Crystal record: ZnSiPAs (R3m)

ZnSiPAs was derived from ZnSiPBi (R3m; itself made from GaP by substitution) by replacing Bi by As.

We optimised the atoms and lattice with plane-wave PBE in GPAW, keeping the symmetry. For comparison we relaxed it with the machine-learned potential PET-MAD-S 1.6.

Computing times, on virtual CPUs of a shared server
Method | k-points | One run
PBE (GPAW) | 11×11×11 | 2.2 min on 4 CPUs
PET-MAD-S 1.6 | n/a | under 1 s on 1 CPU
One run is the wall time to compute the 4-atom cell from scratch, at fixed geometry with those k-points, plus any analysis of its bands, orbitals and charges, which differs between methods.

The density of states is a broadened average over interpolated bands, and can be 20% or more from the value at the Fermi level itself. The formation energy's elemental references include orthorhombic P. The Fermi velocity is from interpolated bands, which at times puts it 10 to 20% too low.

The crystal is trigonal, R3m (No. 160, hexagonal axes), with a = 3.902 Å, c = 19.118 Å. Its sites are Si 3a (0, 0, 0.0038); P 3a (0, 0, 0.6241); Zn 3a (0, 0, 0.4976); As 3a (0, 0, 0.1245).

At 0 K, PET-MAD-S 1.6 finds no imaginary vibration in a supercell of 32 atoms.

Property | PBE | PET-MAD-S 1.6
Formation energy (eV/atom) | −0.095 | −0.181
Volume per atom (Å³) | 21.01 | 20.40
Bulk modulus (GPa) | n/a | 72
Density of states at E_F (states/eV per atom) | 0.27 | n/a
Mean Fermi velocity (10⁵ m/s) | 4.4 | n/a

It has no band gap in PBE.